Trigonal Sr2SeI2 from first principles

Sr2SeI2 was modelled from Sr2TeI2 (C2/m) by replacing Te by Se.

How was it computed?
We optimised the atoms and lattice with plane-wave r2SCAN+D3(BJ) in VASP, keeping the symmetry. We then ran the hybrid HSE06+D3(BJ) (VASP) on the result. For comparison we relaxed it with rev-vdW-DF2 (VASP) and the machine-learned potential PET-OMat-S+D3(BJ).

Computing times, on virtual CPUs of a shared Intel Xeon server
Method | k-points | One run
r2SCAN+D3(BJ) (VASP) | 6×6×2 | 1.7 min on 1 CPU
rev-vdW-DF2 (VASP) | 6×6×2 | 86 s on 1 CPU
MVS (VASP) | 6×6×2 | 63 s on 1 CPU
r2SCAN+rVV10 (VASP) | 6×6×2 | 3.2 min on 1 CPU
DD-r2SCANH (VASP) | 3×3×1 | 53 s on 1 CPU
HSE06+D3(BJ) (VASP) | 3×3×1 | 67 s on 1 CPU
HSE06+BSE (VASP) | 7×7×3 | 13 min on 16 CPUs
PET-OMat-S+D3(BJ) | n/a | under 1 s on 1 CPU
One run is the wall time to compute the 5-atom cell from scratch, at fixed geometry with those k-points, plus any analysis of its bands, orbitals and charges, which differs between methods. One run of DD-r2SCANH (VASP) leaves out the run for its permittivity. The time of a method with +BSE in its name includes its semilocal bands and screening, but not the run whose gap it borrows.

Spin-orbit coupling is left out of the properties listed below, though the crystal holds I. The formation energy's elemental references include the I2 molecule. Optical values are for the mean permittivity over polarisations, from direct transitions, broadened by 0.1 eV or more, and lack excitons, local fields and phonons. They have a k-mesh of their own (10×10×4), which can leave them a few per cent off. For HSE06+D3(BJ) they come from its own bands, often on a coarser mesh. The onset of absorption is not the band gap. In tests on known crystals, it was typically 23% too low in PBEsol and 8% too low in r2SCAN, but 9% too high with the hybrid HSE06. In tests on transparent crystals, the index at 589 nm was typically 11% too high in PBEsol and 6% too high in r2SCAN, and 3 or 4% off with the hybrid HSE06.

Where are the atoms?
The crystal is trigonal (P-3m1). Its primitive cell in extended XYZ format, in Å:
5
Lattice="3.952 -2.2817 0.0209 3.952 2.2817 0.0209 -0.0571 0 10.7729" pbc="T T T"
Sr 2.587 0 9.026
Sr 5.26 0 1.789
Se 0 0 0
I 2.615 0 3.678
I 5.232 0 7.137

Sr has 3 I at 3.25 and 3 Se at 3.17 Å.

What does the calculation predict?
Property | r2SCAN+D3(BJ) | HSE06+D3(BJ) | rev-vdW-DF2 | PET-OMat-S+D3(BJ)
Band gap (eV) | 3.28 | 3.78 | 2.76 | n/a
Formation energy (eV/atom) | −2.266 | n/a | −2.058 | −2.046
Volume per atom (Å³) | 38.86 | n/a | 38.54 | 38.03
Onset of strong absorption (10 per μm), in eV | 4.01 | 4.52 | 3.47 | n/a
Reflectance at 589 nm (%) | 12.7 | 11.6 | 15.5 | n/a
Refractive index at 589 nm | 2.11 | 2.03 | 2.30 | n/a

In r2SCAN+D3(BJ) the gap is indirect; the valence edge is mainly I p and Se p; the conduction edge is mainly Sr d. Excitons were added by the Bethe-Salpeter equation (HSE06+BSE, in VASP), on PBEsol bands moved rigidly to the gap of HSE06+D3(BJ). The equation's k-mesh and limited bands can put its refractive index 5% off, or 10% near the absorption edge. HSE06's gap is often 1 to 3 eV too narrow in a wide-gap crystal, and about 1 eV in a thin film, which puts the excitons too low by as much, and an index up to 15% too high. In HSE06+BSE, the mean refractive index at 589 nm is 2.30.

What is known of its stability?
At 0 K, rev-vdW-DF2 finds no imaginary vibration at the zone centre.